Ni3Tl2Ga (P63/mmc)

The starting structure is that of Mg2Cu3Ge (P63/mmc), with Cu replaced by Ni, Ge replaced by Ga, and Mg replaced by Tl.

Method
VASP relaxed the atoms and the lattice in PBE, with PBE PAW potentials (Ni_pv, Ga_d, Tl_d), a 520 eV cutoff, Gaussian smearing of 0.1 eV and 6×6×4 k-points along the computed cell's own vectors. The spins are collinear and spin–orbit coupling is left out, so no moment has an orbital part. An atom's moment is the part within a sphere round it, so the atoms' moments needn't add up to the cell's.

Computing times, on virtual CPUs of a shared server
Method | k-points | Work | Runs | Total CPU time
PBE (VASP) | 6×6×4 | 1 cell of 12 atoms, relaxed | 6 | 5.9 h
A total includes any relaxation, mostly from another method's geometry, and further runs for band edges, spin states, other properties or references, whose cells and meshes can differ.

The PBE formation energy is against the pure elements, each relaxed by the same method, and has no fitted corrections. In a test on known compounds, such values lay typically 0.05 eV per atom from measured enthalpies, and over 0.18 in one case of ten.

Structure
The crystal is hexagonal, P63/mmc (No. 194), with a = 5.294 Å, c = 7.761 Å. These and the sites are of the conventional cell, and the computed one has 12 atoms.

Element | Site | Position | Spin moment in PBE (μB)
Ni | 6h | 0.3357, 0.1679, 1/4 | 0.00
Ga | 2a | 0, 0, 0 | 0.00
Tl | 4f | 1/3, 2/3, 0.0591 | 0.00

Results
Property | Method and value
Net spin moment of the 12-atom cell | PBE gives 0.00 μB
Formation energy | PBE gives 0.101 eV/atom
Volume | PBE gives 15.70 Å³ per atom

In PBE the state given has no atom with a moment of 0.1 μB or more, and no gap or one of under 0.1 eV. Its spins started with sizes of 1.5 μB on Ni. The crystal was first relaxed from a start with parallel spins, and two other patterns of signs were then tried at that geometry. Both ended with much the same moments as the first. An order that wasn't tried may lie lower. The relaxation kept the symmetry of the atoms and their starting spins. Any distortions of under 0.02 Å were then averaged out.

As the formation energy is positive, the crystal is unstable against its elements in this method.